Crystal record: LiAsSe2 (R3m)

LiAsSe2 was modelled from NaAsSe2 (R3m) by replacing Na by Li.

How was it computed?
VASP relaxed the cell in HSE06, with PBE PAW potentials (Li_sv, As, Se), a 520 eV cutoff, Gaussian smearing of 0.02 eV, 25% exact exchange screened at 0.2 1/Å, and energies, forces and stresses corrected to twice the k-points along each axis by r2SCAN's change. A copy was also relaxed with r2SCAN (VASP).

Computing times, on virtual CPUs of a shared Intel Xeon server
Method | k-points | One run
HSE06 (VASP) | 4×4×4 | not given
r2SCAN (VASP) | 8×8×8 | not given
LAK (VASP) | 8×8×8 | not given
TASK (GPAW) | 8×8×8 | 4 min on 2 CPUs
PBE0 (VASP) | 5×5×5 | not given
One run is the wall time to compute the 4-atom cell from scratch, at fixed geometry with those k-points, plus any analysis of its bands, orbitals and charges, which differs between methods. Semilocal runs correct the energies, forces and stresses of HSE06 (VASP) for a coarse k-mesh, and a single run's time leaves them out.

A machine-learned potential finds that this structure, once disturbed, distorts and gains at least 47 meV per atom. The HSE06 k-mesh is coarse, which can put its gap about 0.05 eV off.

Where are the atoms?
data_LiAsSe2
_symmetry_space_group_name_H-M 'R3m'
_symmetry_Int_Tables_number 160
_cell_length_a 3.792
_cell_length_b 3.792
_cell_length_c 20.124
_cell_angle_alpha 90
_cell_angle_beta 90
_cell_angle_gamma 120
loop_
_atom_site_label
_atom_site_fract_x
_atom_site_fract_y
_atom_site_fract_z
Li1 0 0 0.0025
As1 0 0 0.8318
Se1 0 0 0.4209
Se2 0 0 0.2415

What does the calculation predict?
Method | Band gap (eV) | Formation energy (eV/atom) | Volume per atom (Å³) | Harmonic-mean electron mass (m_e)
HSE06 | 1.03 | −0.501 | 20.89 | n/a
r2SCAN | 0.80 | −0.541 | 21.14 | 0.188

In HSE06 the gap is indirect; the conduction edge is mainly As p and Se s. PBE0 typically makes a semiconductor's gap 0.5 eV too wide. The hybrid PBE0 in the program VASP disagrees on the band gap, giving 1.70 eV. All-electron PBEsol in the program Elk disagrees on the band gap, giving 0.48 eV.

What has been measured?
A sample of this composition has been made, with a cell that fits Fm-3m (Bera et al., 2010).

What is known of its stability?
At 0 K, PBEsol in the program VASP finds almost no stiffness against one strain, though PBEsol in the program GPAW finds no imaginary vibration at the zone centre.